Relaxed structures: Cd4SSe2Te

A uniaxial stress strained Cd4SSe2Te along [010]. Positive strain is tensile. Indices refer to the conventional cell of the ordered crystal (Pm). The atoms and the rest of the lattice relaxed, so that the only stress is the imposed one.

Cd4SSe2Te (Pm), -1.5% uniaxial strain along [010], relaxed in PBE (VASP):
{"group": "Pm", "cell": {"a": 7.226, "b": 4.348, "c": 7.691, "beta": 90.05}, "sites": [["Cd", "1a", 0.5242, 0, 0.3432], ["Cd", "1a", 0.9771, 0, 0.6796], ["Cd", "1b", 0.4995, 0.5, 0.8244], ["Cd", "1b", 0.9952, 0.5, 0.152], ["S", "1a", 0.62, 0, 0.6706], ["Se", "1b", 0.1245, 0.5, 0.8296], ["Se", "1b", 0.6253, 0.5, 0.1581], ["Te", "1a", 0.1308, 0, 0.3425]]}

Cd4SSe2Te (Pm), -0.75% uniaxial strain along [010], relaxed in PBE (VASP):
{"group": "Pm", "cell": {"a": 7.215, "b": 4.381, "c": 7.665, "beta": 90.02}, "sites": [["Cd", "1a", 0.5247, 0, 0.3435], ["Cd", "1a", 0.9774, 0, 0.6794], ["Cd", "1b", 0.4998, 0.5, 0.8247], ["Cd", "1b", 0.9956, 0.5, 0.1519], ["S", "1a", 0.6196, 0, 0.6722], ["Se", "1b", 0.124, 0.5, 0.8278], ["Se", "1b", 0.6249, 0.5, 0.1597], ["Te", "1a", 0.1305, 0, 0.3407]]}

Cd4SSe2Te (Pm), +0.75% uniaxial strain along [010], relaxed in PBE (VASP):
{"group": "Pm", "cell": {"a": 7.191, "b": 4.447, "c": 7.612, "beta": 90.06}, "sites": [["Cd", "1a", 0.5256, 0, 0.6553], ["Cd", "1a", 0.978, 0, 0.3211], ["Cd", "1b", 0.5002, 0.5, 0.1742], ["Cd", "1b", 0.9965, 0.5, 0.8488], ["S", "1a", 0.6188, 0, 0.3243], ["Se", "1b", 0.1231, 0.5, 0.1763], ["Se", "1b", 0.6244, 0.5, 0.8367], ["Te", "1a", 0.1299, 0, 0.6632]]}

Cd4SSe2Te (Pm), +1.5% uniaxial strain along [010], relaxed in PBE (VASP):
{"group": "Pm", "cell": {"a": 7.179, "b": 4.48, "c": 7.585, "beta": 90.1}, "sites": [["Cd", "1a", 0.5261, 0, 0.6548], ["Cd", "1a", 0.9783, 0, 0.3214], ["Cd", "1b", 0.5005, 0.5, 0.1736], ["Cd", "1b", 0.9969, 0.5, 0.8492], ["S", "1a", 0.6184, 0, 0.3225], ["Se", "1b", 0.1227, 0.5, 0.1783], ["Se", "1b", 0.6241, 0.5, 0.835], ["Te", "1a", 0.1296, 0, 0.6652]]}

Cd4SSe2Te (Pm), +1.5% uniaxial strain along [010], other dimensions held, relaxed in PBE (VASP):
{"group": "Pm", "cell": {"a": 7.203, "b": 4.48, "c": 7.639, "beta": 90.02}, "sites": [["Cd", "1a", 0.5256, 0, 0.6555], ["Cd", "1a", 0.9787, 0, 0.3211], ["Cd", "1b", 0.5007, 0.5, 0.1741], ["Cd", "1b", 0.9968, 0.5, 0.8486], ["S", "1a", 0.6188, 0, 0.3241], ["Se", "1b", 0.1227, 0.5, 0.1764], ["Se", "1b", 0.6241, 0.5, 0.8362], ["Te", "1a", 0.1292, 0, 0.6638]]}
